Relaxed structures: Pd8InSn2

One point defect at a time was put into Pd8InSn2: Pd vacancy (next to 1 In, 7 Pd and 3 Sn); Sn vacancy; Pd-on-Sn antisite. The perfect cell has 33 atoms. Its lattice was held, and the atoms relaxed.

A neutral Pd vacancy (next to 1 In, 7 Pd and 3 Sn) in Pd8InSn2 (Immm), 33-atom cell, relaxed in r2SCAN:
32
Lattice="0 -7.3313 0 -6.1986 3.6657 6.0985 -6.1986 -3.6657 -6.0985" pbc="T T T"
Pd -6.19 -3.661 -4.232
Sn -6.21 -7.327 -3.92
Sn -4.054 -3.597 -2.186
Sn -8.265 -3.665 -2.14
Pd -10.364 -5.365 -1.985
Pd -6.166 -5.365 -1.985
Pd -2.066 -5.422 -1.987
Pd -10.339 -1.956 -1.987
Pd -6.191 -1.956 -1.987
Pd -4.092 -7.378 -1.89
Pd -8.265 -7.333 -1.898
Pd -8.265 -5.263 0.003
Pd -4.094 -5.226 -0.029
Pd -0.038 -5.226 -0.029
Pd -8.265 -2.075 0.032
Pd -4.133 -2.098 0.001
Pd 0 -2.098 0.001
In -2.066 -0.082 -0.04
In -10.324 -0.004 -0.008
In -6.205 -0.004 -0.008
Pd -4.141 0.004 1.866
Pd -10.351 -5.376 1.954
Pd -6.178 -5.376 1.954
Pd -2.066 -5.415 1.978
Pd -10.317 -1.94 2.01
Pd -6.213 -1.94 2.01
Pd -2.066 -1.918 2.004
Pd -8.265 0.059 1.979
Sn -8.265 -3.721 2.206
Sn -4.121 -3.662 2.178
Sn -6.277 0.068 3.912
Pd -6.239 -3.713 4.208

A neutral Pd vacancy (next to 1 In, 7 Pd and 3 Sn) in Pd8InSn2 (Immm), 33-atom cell, relaxed in PBEsol:
32
Lattice="0 -7.295 0 -6.1462 3.6475 6.0567 -6.1462 -3.6475 -6.0567" pbc="T T T"
Pd -6.137 -5.722 -6.049
Pd -6.139 -3.643 -4.193
Sn -6.159 -7.29 -3.897
Sn -4.009 -3.57 -2.162
Sn -8.195 -3.648 -2.121
Pd -2.049 -5.402 -1.979
Pd -10.28 -5.338 -1.97
Pd -6.11 -5.338 -1.97
Pd -10.251 -1.945 -1.974
Pd -6.139 -1.945 -1.974
Pd -8.195 -7.297 -1.894
Pd -4.065 -7.341 -1.887
Pd -8.195 -5.245 0.001
Pd -4.055 -5.21 -0.03
Pd -0.043 -5.21 -0.03
Pd -8.195 -2.06 0.033
Pd -4.106 -2.075 0.008
In -2.049 -0.086 -0.045
In -10.237 -0.005 -0.009
In -6.153 -0.005 -0.009
Pd -10.269 -5.354 1.934
Pd -6.121 -5.354 1.934
Pd -4.105 0.005 1.864
Pd -2.049 -5.394 1.964
Pd -10.227 -1.925 2
Pd -6.163 -1.925 2
Pd -2.049 -1.904 1.991
Pd -8.195 0.055 1.961
Sn -8.195 -3.712 2.19
Sn -4.085 -3.643 2.16
Sn -6.235 0.078 3.895
Pd -6.179 -3.693 4.17

A neutral Sn vacancy in Pd8InSn2 (Immm), 33-atom cell, relaxed in r2SCAN:
{"group": "Imm2", "cell": {"a": 7.331, "b": 12.397, "c": 12.197}, "sites": [["In", "2b", 0, 0.5, 0.0006], ["In", "4d", 0, 0.167, 0.9984], ["Pd", "2a", 0, 0, 0.1489], ["Pd", "2a", 0, 0, 0.8462], ["Pd", "4c", 0.2062, 0.5, 0.4944], ["Pd", "4c", 0.2378, 0, 0.3331], ["Pd", "4c", 0.2457, 0.5, 0.1733], ["Pd", "4d", 0, 0.3305, 0.8457], ["Pd", "4d", 0, 0.3309, 0.1551], ["Pd", "8e", 0.2127, 0.1634, 0.5007], ["Pd", "8e", 0.2245, 0.3379, 0.3386], ["Pd", "8e", 0.2312, 0.3315, 0.6615], ["Sn", "2b", 0, 0.5, 0.6735], ["Sn", "4d", 0, 0.1596, 0.6821], ["Sn", "4d", 0, 0.1671, 0.3205]]}

A neutral Sn vacancy in Pd8InSn2 (Immm), 33-atom cell, relaxed in PBEsol:
{"group": "Imm2", "cell": {"a": 7.295, "b": 12.292, "c": 12.113}, "sites": [["In", "2b", 0, 0.5, 0.0005], ["In", "4d", 0, 0.1672, 0.9983], ["Pd", "2a", 0, 0, 0.1494], ["Pd", "2a", 0, 0, 0.8458], ["Pd", "4c", 0.2069, 0.5, 0.4936], ["Pd", "4c", 0.2395, 0, 0.3327], ["Pd", "4c", 0.2421, 0.5, 0.1753], ["Pd", "4d", 0, 0.3299, 0.8444], ["Pd", "4d", 0, 0.3308, 0.1561], ["Pd", "8e", 0.2147, 0.1629, 0.5007], ["Pd", "8e", 0.2235, 0.3378, 0.339], ["Pd", "8e", 0.2315, 0.3314, 0.6611], ["Sn", "2b", 0, 0.5, 0.6727], ["Sn", "4d", 0, 0.1589, 0.6814], ["Sn", "4d", 0, 0.1662, 0.321]]}

A neutral Pd-on-Sn antisite in Pd8InSn2 (Immm), 33-atom cell, relaxed in r2SCAN:
{"group": "Imm2", "cell": {"a": 7.331, "b": 12.397, "c": 12.197}, "sites": [["In", "2b", 0, 0.5, 0.0015], ["In", "4d", 0, 0.1679, 0.0001], ["Pd", "2a", 0, 0, 0.1537], ["Pd", "2a", 0, 0, 0.8455], ["Pd", "2b", 0, 0.5, 0.3195], ["Pd", "4c", 0.2161, 0.5, 0.4982], ["Pd", "4c", 0.2323, 0, 0.662], ["Pd", "4c", 0.2337, 0, 0.3364], ["Pd", "4d", 0, 0.3347, 0.8449], ["Pd", "4d", 0, 0.3353, 0.1581], ["Pd", "8e", 0.2159, 0.1666, 0.5003], ["Pd", "8e", 0.2363, 0.3336, 0.6632], ["Pd", "8e", 0.2376, 0.3341, 0.3368], ["Sn", "2b", 0, 0.5, 0.6752], ["Sn", "4d", 0, 0.1665, 0.679], ["Sn", "4d", 0, 0.1691, 0.3232]]}

A neutral Pd-on-Sn antisite in Pd8InSn2 (Immm), 33-atom cell, relaxed in PBEsol:
{"group": "Imm2", "cell": {"a": 7.295, "b": 12.292, "c": 12.113}, "sites": [["In", "2b", 0, 0.5, 0.0011], ["In", "4d", 0, 0.168, 0], ["Pd", "2a", 0, 0, 0.1541], ["Pd", "2a", 0, 0, 0.8449], ["Pd", "2b", 0, 0.5, 0.3202], ["Pd", "4c", 0.2171, 0.5, 0.4977], ["Pd", "4c", 0.2339, 0, 0.6627], ["Pd", "4c", 0.2346, 0, 0.3361], ["Pd", "4d", 0, 0.3343, 0.8436], ["Pd", "4d", 0, 0.3358, 0.1594], ["Pd", "8e", 0.2183, 0.1664, 0.5003], ["Pd", "8e", 0.2374, 0.3335, 0.6632], ["Pd", "8e", 0.2374, 0.3344, 0.3368], ["Sn", "2b", 0, 0.5, 0.6744], ["Sn", "4d", 0, 0.1665, 0.6781], ["Sn", "4d", 0, 0.1689, 0.3241]]}
